Rb2AlGaSiGe (Cm)

This crystal was derived from Rb2Ga2SiGe (P-6m2) by replacing 50% of the Ga by Al in an ordered pattern.

Our DFT code relaxed the cell in r2SCAN, with our DFT code's soft PAW datasets, plane waves to 500 eV, Gaussian smearing of 0.02 eV. A copy was also relaxed with PBEsol (our DFT code), the machine-learned potential PET-MAD-S 1.6 and the hybrid r2SCANh (our DFT code).

Computing times, on virtual CPUs of a shared AMD EPYC server
Method | k-points | One run
r2SCAN (our DFT code) | 6×6×6 | 2.3 min on 2 CPUs
PBEsol (our DFT code) | 6×6×6 | 2.9 min on 1 CPU
r2SCAN-L (VASP) | 6×6×6 | not given
SCAN (GPAW) | 6×6×6 | not given
r2SCANh (our DFT code) | 4×4×4 | 2.1 min on 4 CPUs
HSE06 (our DFT code) | 4×4×4 | 91 s on 4 CPUs
G0W0@r2SCAN (VASP) | 2×2×2 | not given
evGW@r2SCAN (VASP) | 2×2×2 | not given
PET-MAD-S 1.6 | n/a | under 1 s on 1 CPU
One run is the wall time to compute the 12-atom cell from scratch, at fixed geometry with those k-points, plus any analysis of its bands, orbitals and charges, which differs between methods. Semilocal runs correct the energies, forces and stresses of r2SCANh (our DFT code) and HSE06 (our DFT code) for a coarse k-mesh, and a single run's time leaves them out.

r2SCANh is a global hybrid on r2SCAN.

Monoclinic, Cm (No. 8), with a = 24.347 Å, b = 4.241 Å, c = 7.341 Å, β = 107.5°
Si 2a (0.5002, 0, 0.831), 2a (0.9998, 0, 0.335)
Al 2a (0.4998, 0, 0.167), 2a (0.7502, 0, 0.083)
Ga 2a (0.0002, 0, 0.667), 2a (0.2498, 0, 0.584)
Ge 2a (0.7497, 0, 0.417), 2a (0.2502, 0, 0.916)
Rb 2a (0.1247, 0, 0.125), 2a (0.6249, 0, 0.625), 2a (0.3759, 0, 0.380), 2a (0.8745, 0, 0.871)

Property | r2SCAN | PBEsol | PET-MAD-S 1.6 | r2SCANh
Band gap (eV) | 0.36 | 0.15 | n/a | 0.72
Formation energy (eV/atom) | −0.176 | −0.092 | −0.171 | n/a
Volume per atom (Å³) | 30.11 | 29.47 | 29.85 | 30.04
Bulk modulus (GPa) | n/a | 32 | 33 | n/a
Harmonic-mean hole mass (m_e) | 0.13 | n/a | n/a | n/a
Shear modulus (GPa) | n/a | 23 | 24 | n/a
Debye temperature from elasticity (K) | n/a | 275 | 283 | n/a

In r2SCAN the gap is nearly direct in this ordered cell. evGW@r2SCAN tends to overestimate gaps. The self-consistent evGW@r2SCAN in the program VASP gives a band gap of 0.40 eV.

At 0 K, r2SCAN finds no imaginary vibration at the zone centre.